Relaxed structures: SnO

One point defect at a time was put into a sheet of SnO: O vacancy; Sn vacancy. The perfect cell has 36 atoms. Its lattice was held, and the atoms relaxed.

A sheet of SnO, relaxed in PBE (VASP):
36
Lattice="11.5485 0 0 0 11.5485 0 0 0 15.3239" pbc="T T F"
Sn 1.925 0 6.482
Sn 5.774 0 6.482
Sn 9.624 0 6.482
Sn 1.925 3.85 6.482
Sn 5.774 3.85 6.482
Sn 9.624 3.85 6.482
Sn 1.925 7.699 6.482
Sn 5.774 7.699 6.482
Sn 9.624 7.699 6.482
O 0 0 7.662
O 3.85 0 7.662
O 7.699 0 7.662
O 1.925 1.925 7.662
O 5.774 1.925 7.662
O 9.624 1.925 7.662
O 0 3.85 7.662
O 3.85 3.85 7.662
O 7.699 3.85 7.662
O 1.925 5.774 7.662
O 5.774 5.774 7.662
O 9.624 5.774 7.662
O 0 7.699 7.662
O 3.85 7.699 7.662
O 7.699 7.699 7.662
O 1.925 9.624 7.662
O 5.774 9.624 7.662
O 9.624 9.624 7.662
Sn 0 1.925 8.842
Sn 3.85 1.925 8.842
Sn 7.699 1.925 8.842
Sn 0 5.774 8.842
Sn 3.85 5.774 8.842
Sn 7.699 5.774 8.842
Sn 0 9.624 8.842
Sn 3.85 9.624 8.842
Sn 7.699 9.624 8.842

A neutral O vacancy in a sheet of SnO, 36-atom cell, relaxed in PBE (VASP):
35
Lattice="11.5485 0 0 0 11.5485 0 0 0 15.3239" pbc="T T F"
Sn 1.808 7.798 6.413
Sn 2 0.122 6.52
Sn 2.003 3.726 6.458
Sn 5.718 3.929 6.457
Sn 5.868 7.661 6.463
Sn 9.698 7.666 6.483
Sn 5.827 11.481 6.461
Sn 9.554 0.152 6.558
Sn 9.635 3.713 6.551
O 3.783 7.747 7.432
O 5.648 1.953 7.47
O 1.83 5.813 7.47
O 9.624 9.737 7.55
O 0 0.158 7.621
O 7.609 3.862 7.607
O 9.758 5.594 7.635
O 3.982 11.356 7.64
O 0.168 3.635 7.655
O 3.825 3.971 7.702
O 7.897 7.605 7.689
O 5.912 9.466 7.689
O 1.842 9.679 7.701
O 7.617 0.063 7.771
O 5.771 5.881 7.764
O 11.473 7.736 7.786
O 9.552 1.987 7.984
Sn 3.741 1.871 8.717
Sn 0.077 5.721 8.804
Sn 7.755 5.731 8.848
Sn 3.754 5.899 8.765
Sn 3.86 9.519 8.794
Sn 7.774 9.585 8.848
Sn 11.514 9.703 8.837
Sn 0.045 1.893 8.923
Sn 7.478 1.984 8.889

A neutral O vacancy in a sheet of SnO, 36-atom cell, relaxed in LDA (CP2K):
35
Lattice="11.2357 0 0 0 11.2357 0 0 0 15.3239" pbc="T T F"
Sn 1.749 7.604 6.43
Sn 1.956 0.126 6.531
Sn 1.956 3.622 6.461
Sn 5.55 3.833 6.458
Sn 5.722 7.447 6.479
Sn 9.441 7.455 6.501
Sn 5.673 11.16 6.462
Sn 9.296 0.161 6.569
Sn 9.383 3.599 6.559
O 5.47 1.904 7.44
O 3.681 7.544 7.421
O 1.765 5.67 7.464
O 9.36 9.49 7.544
O 0.007 0.175 7.625
O 7.393 3.755 7.583
O 9.512 5.416 7.632
O 3.891 11.022 7.634
O 0.194 3.507 7.659
O 3.71 3.874 7.706
O 7.71 7.384 7.708
O 5.775 9.193 7.69
O 1.784 9.418 7.725
O 7.399 0.075 7.766
O 5.614 5.729 7.777
O 11.142 7.533 7.806
O 9.285 1.944 7.998
Sn 3.627 1.809 8.688
Sn 0.08 5.561 8.794
Sn 7.553 5.56 8.837
Sn 3.644 5.748 8.754
Sn 3.764 9.253 8.784
Sn 7.572 9.329 8.839
Sn 11.195 9.451 8.836
Sn 0.035 1.839 8.928
Sn 7.251 1.938 8.867

A neutral Sn vacancy in a sheet of SnO, 36-atom cell, relaxed in PBE (VASP):
35
Lattice="11.5485 0 0 0 11.5485 0 0 0 15.3239" pbc="T T F"
Sn 1.93 3.855 6.548
Sn 5.774 3.891 6.512
Sn 9.619 3.855 6.548
Sn 1.966 7.699 6.512
Sn 5.774 7.699 6.452
Sn 9.583 7.699 6.512
Sn 1.93 11.544 6.548
Sn 5.774 11.507 6.512
Sn 9.619 11.544 6.548
O 2.147 1.925 7.464
O 9.402 1.925 7.464
O 0 4.072 7.464
O 0 11.326 7.464
O 5.774 1.925 7.652
O 3.887 3.914 7.737
O 7.661 3.914 7.737
O 1.989 5.812 7.737
O 5.774 5.811 7.655
O 9.559 5.812 7.737
O 0 7.699 7.652
O 3.886 7.699 7.655
O 7.662 7.699 7.655
O 1.989 9.586 7.737
O 5.774 9.587 7.655
O 9.559 9.586 7.737
O 3.887 11.484 7.737
O 7.661 11.484 7.737
Sn 3.829 1.925 8.772
Sn 7.72 1.925 8.772
Sn 0 5.753 8.772
Sn 0 9.645 8.772
Sn 3.896 5.82 8.882
Sn 7.653 5.82 8.882
Sn 3.896 9.578 8.882
Sn 7.653 9.578 8.882

A neutral Sn vacancy in a sheet of SnO, 36-atom cell, relaxed in LDA (CP2K):
35
Lattice="11.2357 0 0 0 11.2357 0 0 0 15.3239" pbc="T T F"
Sn 5.618 7.49 6.449
Sn 5.618 3.791 6.506
Sn 1.918 7.49 6.506
Sn 9.318 7.49 6.506
Sn 5.618 11.19 6.506
Sn 1.88 3.753 6.581
Sn 9.356 3.753 6.581
Sn 1.88 11.228 6.581
Sn 9.356 11.228 6.581
O 2.096 1.873 7.481
O 9.139 1.873 7.481
O 0 3.969 7.481
O 0 11.012 7.481
O 5.618 1.873 7.625
O 5.618 5.657 7.642
O 0 7.49 7.625
O 3.784 7.49 7.642
O 7.451 7.49 7.642
O 5.618 9.324 7.642
O 3.786 3.812 7.741
O 7.45 3.812 7.741
O 1.939 5.659 7.741
O 9.297 5.659 7.741
O 1.939 9.322 7.741
O 9.297 9.322 7.741
O 3.786 11.169 7.741
O 7.45 11.169 7.741
Sn 3.747 1.873 8.763
Sn 7.489 1.873 8.763
Sn 0 5.62 8.763
Sn 0 9.361 8.763
Sn 3.799 5.672 8.866
Sn 7.437 5.672 8.866
Sn 3.799 9.309 8.866
Sn 7.437 9.309 8.866
